Relaxed structures: Ba2RuAlO6

Shear strain was applied to Ba2RuAlO6 between [110] and [001]. The strain is the decrease of the right angle between them, in hundredths of a radian. Only the atoms relaxed in the strained cells.

Ba2RuAlO6 (Fm-3m), spin-polarized, not the ground state, relaxed in r2SCAN+D3(BJ)-ATM:
{"group": "Fm-3m", "cell": {"a": 7.881}, "sites": [["Al", "4a", 0, 0, 0], ["Ba", "8c", 0.25, 0.25, 0.25], ["O", "24e", 0, 0, 0.2485], ["Ru", "4b", 0, 0, 0.5]]}

Ba2RuAlO6 (Fm-3m), spin-polarized, not the ground state, relaxed in HSE12:
{"group": "Fm-3m", "cell": {"a": 7.85}, "sites": [["Al", "4a", 0, 0, 0], ["Ba", "8c", 0.25, 0.25, 0.25], ["O", "24e", 0, 0, 0.2503], ["Ru", "4b", 0, 0, 0.5]]}

Ba2RuAlO6 (Fm-3m), +1.5% shear strain between [110] and [001], spin-polarized, not the ground state, relaxed in HSE06:
{"group": "C2/m", "cell": {"a": 9.566, "b": 5.562, "c": 5.562, "beta": 124.69}, "sites": [["Al", "2a", 0, 0, 0], ["Ba", "4i", 0.25, 0, 0.7502], ["O", "4i", 0.25, 0.5, 0.7497], ["O", "8j", 0.0001, 0.25, 0.2501], ["Ru", "2d", 0, 0.5, 0.5]]}

Ba2RuAlO6 (Fm-3m), +1.5% shear strain between [110] and [001], spin-polarized, not the ground state, relaxed in PBEsol:
{"group": "C2/m", "cell": {"a": 9.546, "b": 5.55, "c": 5.551, "beta": 124.69}, "sites": [["Al", "2a", 0, 0, 0], ["Ba", "4i", 0.25, 0, 0.7501], ["O", "4i", 0.2485, 0, 0.2487], ["O", "8j", 0.0001, 0.2485, 0.2486], ["Ru", "2d", 0, 0.5, 0.5]]}

Ba2RuAlO6 (Fm-3m), +1.5% shear strain between [110] and [001], spin-polarized, not the ground state, relaxed in r2SCAN:
{"group": "C2/m", "cell": {"a": 9.604, "b": 5.585, "c": 5.585, "beta": 124.69}, "sites": [["Al", "2a", 0, 0, 0], ["Ba", "4i", 0.25, 0, 0.7502], ["O", "4i", 0.2486, 0, 0.2488], ["O", "8j", 0.0001, 0.2486, 0.2487], ["Ru", "2d", 0, 0.5, 0.5]]}

Ba2RuAlO6 (Fm-3m), +1.5% shear strain between [110] and [001], spin-polarized, not the ground state, relaxed in r2SCAN+D3(BJ)-ATM:
{"group": "C2/m", "cell": {"a": 9.584, "b": 5.573, "c": 5.573, "beta": 124.69}, "sites": [["Al", "2a", 0, 0, 0], ["Ba", "4i", 0.25, 0, 0.7502], ["O", "4i", 0.2485, 0, 0.2487], ["O", "8j", 0.0001, 0.2485, 0.2486], ["Ru", "2d", 0, 0.5, 0.5]]}

Ba2RuAlO6 (Fm-3m), +1.5% shear strain between [110] and [001], spin-polarized, not the ground state, relaxed in HSE12:
{"group": "C2/m", "cell": {"a": 9.546, "b": 5.55, "c": 5.551, "beta": 124.69}, "sites": [["Al", "2a", 0, 0, 0], ["Ba", "4i", 0.25, 0, 0.7503], ["O", "4i", 0.2497, 0.5, 0.7494], ["O", "8j", 0.0001, 0.2503, 0.2504], ["Ru", "2d", 0, 0.5, 0.5]]}

Ba2RuAlO6 (Fm-3m), +3% shear strain between [110] and [001], spin-polarized, not the ground state, relaxed in HSE06:
{"group": "C2/m", "cell": {"a": 9.498, "b": 5.562, "c": 5.563, "beta": 124.11}, "sites": [["Al", "2a", 0, 0, 0], ["Ba", "4i", 0.25, 0, 0.7505], ["O", "4i", 0.25, 0.5, 0.7495], ["O", "8j", 0.0002, 0.25, 0.2502], ["Ru", "2d", 0, 0.5, 0.5]]}

Ba2RuAlO6 (Fm-3m), +3% shear strain between [110] and [001], spin-polarized, not the ground state, relaxed in PBEsol:
{"group": "C2/m", "cell": {"a": 9.478, "b": 5.55, "c": 5.551, "beta": 124.11}, "sites": [["Al", "2a", 0, 0, 0], ["Ba", "4i", 0.25, 0, 0.7503], ["O", "4i", 0.2485, 0, 0.2489], ["O", "8j", 0.0002, 0.2485, 0.2487], ["Ru", "2d", 0, 0.5, 0.5]]}

Ba2RuAlO6 (Fm-3m), +3% shear strain between [110] and [001], spin-polarized, not the ground state, relaxed in r2SCAN:
{"group": "C2/m", "cell": {"a": 9.536, "b": 5.585, "c": 5.585, "beta": 124.11}, "sites": [["Al", "2a", 0, 0, 0], ["Ba", "4i", 0.25, 0, 0.7504], ["O", "4i", 0.2486, 0, 0.249], ["O", "8j", 0.0002, 0.2486, 0.2488], ["Ru", "2d", 0, 0.5, 0.5]]}

Ba2RuAlO6 (Fm-3m), +3% shear strain between [110] and [001], spin-polarized, not the ground state, relaxed in r2SCAN+D3(BJ)-ATM:
{"group": "C2/m", "cell": {"a": 9.516, "b": 5.573, "c": 5.573, "beta": 124.11}, "sites": [["Al", "2a", 0, 0, 0], ["Ba", "4i", 0.25, 0, 0.7504], ["O", "4i", 0.2485, 0, 0.2488], ["O", "8j", 0.0002, 0.2485, 0.2486], ["Ru", "2d", 0, 0.5, 0.5]]}

Ba2RuAlO6 (Fm-3m), +3% shear strain between [110] and [001], spin-polarized, not the ground state, relaxed in HSE12:
{"group": "C2/m", "cell": {"a": 9.478, "b": 5.55, "c": 5.551, "beta": 124.11}, "sites": [["Al", "2a", 0, 0, 0], ["Ba", "4i", 0.25, 0, 0.7505], ["O", "4i", 0.2497, 0.5, 0.7492], ["O", "8j", 0.0003, 0.2503, 0.2505], ["Ru", "2d", 0, 0.5, 0.5]]}

Ba2RuAlO6 (Fm-3m), +4.5% shear strain between [110] and [001], spin-polarized, not the ground state, relaxed in HSE06:
{"group": "C2/m", "cell": {"a": 9.43, "b": 5.562, "c": 5.563, "beta": 123.54}, "sites": [["Al", "2a", 0, 0, 0], ["Ba", "4i", 0.25, 0, 0.7507], ["O", "4i", 0.2499, 0.5, 0.7492], ["O", "8j", 0.0004, 0.25, 0.2503], ["Ru", "2d", 0, 0.5, 0.5]]}

Ba2RuAlO6 (Fm-3m), +4.5% shear strain between [110] and [001], spin-polarized, not the ground state, relaxed in PBEsol:
{"group": "C2/m", "cell": {"a": 9.41, "b": 5.55, "c": 5.552, "beta": 123.54}, "sites": [["Al", "2a", 0, 0, 0], ["Ba", "4i", 0.25, 0, 0.7504], ["O", "4i", 0.2485, 0, 0.2491], ["O", "8j", 0.0003, 0.2485, 0.2488], ["Ru", "2d", 0, 0.5, 0.5]]}

Ba2RuAlO6 (Fm-3m), +4.5% shear strain between [110] and [001], spin-polarized, not the ground state, relaxed in r2SCAN:
{"group": "C2/m", "cell": {"a": 9.468, "b": 5.585, "c": 5.586, "beta": 123.54}, "sites": [["Al", "2a", 0, 0, 0], ["Ba", "4i", 0.25, 0, 0.7505], ["O", "4i", 0.2487, 0, 0.2492], ["O", "8j", 0.0003, 0.2486, 0.2488], ["Ru", "2d", 0, 0.5, 0.5]]}

Ba2RuAlO6 (Fm-3m), +4.5% shear strain between [110] and [001], spin-polarized, not the ground state, relaxed in r2SCAN+D3(BJ)-ATM:
{"group": "C2/m", "cell": {"a": 9.448, "b": 5.573, "c": 5.574, "beta": 123.54}, "sites": [["Al", "2a", 0, 0, 0], ["Ba", "4i", 0.25, 0, 0.7506], ["O", "4i", 0.2485, 0, 0.249], ["O", "8j", 0.0002, 0.2484, 0.2487], ["Ru", "2d", 0, 0.5, 0.5]]}

Ba2RuAlO6 (Fm-3m), +4.5% shear strain between [110] and [001], spin-polarized, not the ground state, relaxed in HSE12:
{"group": "C2/m", "cell": {"a": 9.41, "b": 5.55, "c": 5.552, "beta": 123.54}, "sites": [["Al", "2a", 0, 0, 0], ["Ba", "4i", 0.25, 0, 0.7508], ["O", "4i", 0.2496, 0.5, 0.7489], ["O", "8j", 0.0004, 0.2503, 0.2506], ["Ru", "2d", 0, 0.5, 0.5]]}
